Relaxed structures: NiAgCuAl

In NiAgCuAl, every Ni atom was replaced by Rh or Pt. Each began in the structure of NiAgCuAl, and the atoms and the lattice relaxed within its symmetry.

PtAgCuAl (F-43m), held on the lattice of NiAgCuAl, relaxed in PBEsol (GPAW):
{"group": "F-43m", "cell": {"a": 5.937}, "sites": [["Ag", "4b", 0, 0, 0.5], ["Al", "4a", 0, 0, 0], ["Cu", "4d", 0.25, 0.25, 0.75], ["Pt", "4c", 0.25, 0.25, 0.25]]}
